Relaxed structures: Cu2CdSnO4

Biaxial strain was applied to Cu2CdSnO4 in the (100) plane. Positive strain is tensile. Indices refer to the conventional cell of the ordered crystal (C2/m). The atoms and the rest of the lattice relaxed, so that the only stress is the imposed one.

Cu2CdSnO4 (C2/m), -1.2% biaxial strain in the (100) plane, relaxed in PBEsol (VASP):
{"group": "C2/m", "cell": {"a": 11.828, "b": 3.219, "c": 5.841, "beta": 99.91}, "sites": [["Cd", "2b", 0, 0.5, 0], ["Cu", "4i", 0.2478, 0, 0.3038], ["O", "4i", 0.0913, 0, 0.2331], ["O", "4i", 0.095, 0.5, 0.6733], ["Sn", "2c", 0, 0, 0.5]]}

Cu2CdSnO4 (C2/m), -2.4% biaxial strain in the (100) plane, relaxed in PBEsol (VASP):
{"group": "C2/m", "cell": {"a": 11.896, "b": 3.18, "c": 5.77, "beta": 99.36}, "sites": [["Cd", "2b", 0, 0.5, 0], ["Cu", "4i", 0.2485, 0, 0.3032], ["O", "4i", 0.0931, 0, 0.2328], ["O", "4i", 0.0951, 0.5, 0.6744], ["Sn", "2c", 0, 0, 0.5]]}

Cu2CdSnO4 (C2/m), -3.6% biaxial strain in the (100) plane, relaxed in PBEsol (VASP):
{"group": "C2/m", "cell": {"a": 11.962, "b": 3.141, "c": 5.699, "beta": 98.75}, "sites": [["Cd", "2b", 0, 0.5, 0], ["Cu", "4i", 0.249, 0, 0.302], ["O", "4i", 0.0948, 0, 0.2322], ["O", "4i", 0.0953, 0.5, 0.6751], ["Sn", "2c", 0, 0, 0.5]]}

Cu2CdSnO4 (C2/m), -3.6% biaxial strain in the (100) plane, other dimensions held, relaxed in PBEsol (VASP):
{"group": "C2/m", "cell": {"a": 11.749, "b": 3.141, "c": 5.7, "beta": 100.13}, "sites": [["Cd", "2b", 0, 0.5, 0], ["Cu", "4i", 0.2488, 0, 0.3], ["O", "4i", 0.0933, 0, 0.2342], ["O", "4i", 0.0951, 0.5, 0.6794], ["Sn", "2c", 0, 0, 0.5]]}
